Relaxed structures: Hf4Zr2CN5

In Hf4Zr2CN5, every N atom was replaced by P or S. Each began in the structure of Hf4Zr2CN5, and the atoms and the lattice relaxed within its symmetry.

Hf4Zr2CN5 (Cm), relaxed in PBEsol (Quantum ESPRESSO):
{"group": "Cm", "cell": {"a": 16.647, "b": 3.208, "c": 5.559, "beta": 109.46}, "sites": [["C", "2a", 0.0841, 0, 0.7493], ["Hf", "2a", 0.0007, 0.5, 0.502], ["Hf", "2a", 0.1663, 0.5, 0.9977], ["Hf", "2a", 0.1663, 0, 0.502], ["Hf", "2a", 0.3337, 0.5, 0.5016], ["N", "2a", 0.0854, 0.5, 0.2545], ["N", "2a", 0.2489, 0.5, 0.7439], ["N", "2a", 0.2506, 0, 0.255], ["N", "2a", 0.4149, 0, 0.7399], ["N", "2a", 0.416, 0.5, 0.2574], ["Zr", "2a", 0.3335, 0, 0.9983], ["Zr", "2a", 0.4996, 0.5, 0.9984]]}

Hf4Zr2CN5 (Cm), relaxed in PBE (CP2K):
{"group": "Cm", "cell": {"a": 16.785, "b": 3.233, "c": 5.613, "beta": 109.41}, "sites": [["C", "2a", 0.0845, 0, 0.7488], ["Hf", "2a", 0.0009, 0.5, 0.5028], ["Hf", "2a", 0.166, 0.5, 0.9969], ["Hf", "2a", 0.1662, 0, 0.5025], ["Hf", "2a", 0.3338, 0.5, 0.5014], ["N", "2a", 0.0864, 0.5, 0.2573], ["N", "2a", 0.2481, 0.5, 0.7405], ["N", "2a", 0.2502, 0, 0.2566], ["N", "2a", 0.4142, 0, 0.7342], ["N", "2a", 0.4166, 0.5, 0.2628], ["Zr", "2a", 0.3337, 0, 0.9983], ["Zr", "2a", 0.4994, 0.5, 0.9979]]}

Hf4Zr2CP5 (Cm), relaxed in PBEsol (Quantum ESPRESSO):
{"group": "Cm", "cell": {"a": 18.723, "b": 3.579, "c": 6.338, "beta": 109.11}, "sites": [["C", "2a", 0.084, 0, 0.7485], ["Hf", "2a", 0.011, 0.5, 0.5361], ["Hf", "2a", 0.1559, 0.5, 0.9634], ["Hf", "2a", 0.1596, 0, 0.5292], ["Hf", "2a", 0.3335, 0.5, 0.4936], ["P", "2a", 0.0844, 0.5, 0.252], ["P", "2a", 0.2425, 0, 0.2466], ["P", "2a", 0.2504, 0.5, 0.7486], ["P", "2a", 0.4153, 0, 0.7447], ["P", "2a", 0.424, 0.5, 0.2588], ["Zr", "2a", 0.0062, 0, 0.9729], ["Zr", "2a", 0.3331, 0, 0.0056]]}

Hf4Zr2CP5 (Cm), relaxed in PBE (CP2K):
{"group": "Cm", "cell": {"a": 18.92, "b": 3.618, "c": 6.4, "beta": 109.13}, "sites": [["C", "2a", 0.4156, 0.5, 0.2521], ["Hf", "2a", 0.1664, 0, 0.5061], ["Hf", "2a", 0.3407, 0.5, 0.4695], ["Hf", "2a", 0.3442, 0, 0.0367], ["Hf", "2a", 0.4889, 0, 0.4638], ["P", "2a", 0.0761, 0, 0.74], ["P", "2a", 0.0848, 0.5, 0.2571], ["P", "2a", 0.2501, 0, 0.2519], ["P", "2a", 0.2573, 0.5, 0.753], ["P", "2a", 0.4152, 0, 0.747], ["Zr", "2a", 0.1668, 0.5, 0.995], ["Zr", "2a", 0.4938, 0.5, 0.0277]]}

Hf4Zr2CS5 (Cm), relaxed in PBEsol (Quantum ESPRESSO):
{"group": "Cm", "cell": {"a": 18.668, "b": 3.447, "c": 6.354, "beta": 107.49}, "sites": [["C", "2a", 0.0839, 0, 0.7516], ["Hf", "2a", 0.0147, 0.5, 0.5535], ["Hf", "2a", 0.1529, 0.5, 0.9501], ["Hf", "2a", 0.16, 0, 0.5429], ["Hf", "2a", 0.3305, 0.5, 0.442], ["S", "2a", 0.0852, 0.5, 0.2554], ["S", "2a", 0.2336, 0, 0.2436], ["S", "2a", 0.2571, 0.5, 0.75], ["S", "2a", 0.4071, 0, 0.7354], ["S", "2a", 0.4337, 0.5, 0.2645], ["Zr", "2a", 0.0046, 0, 0.9616], ["Zr", "2a", 0.3369, 0, 0.0496]]}

Hf4Zr2CS5 (Cm), relaxed in PBE (CP2K):
{"group": "Cm", "cell": {"a": 19.044, "b": 3.48, "c": 6.408, "beta": 107.42}, "sites": [["C", "2a", 0.4158, 0.5, 0.2483], ["Hf", "2a", 0.1695, 0, 0.563], ["Hf", "2a", 0.3413, 0.5, 0.455], ["Hf", "2a", 0.3481, 0, 0.0508], ["Hf", "2a", 0.4843, 0, 0.4442], ["S", "2a", 0.0658, 0, 0.7334], ["S", "2a", 0.0924, 0.5, 0.2672], ["S", "2a", 0.2446, 0, 0.2521], ["S", "2a", 0.2666, 0.5, 0.756], ["S", "2a", 0.4142, 0, 0.742], ["Zr", "2a", 0.1629, 0.5, 0.9491], ["Zr", "2a", 0.4945, 0.5, 0.039]]}
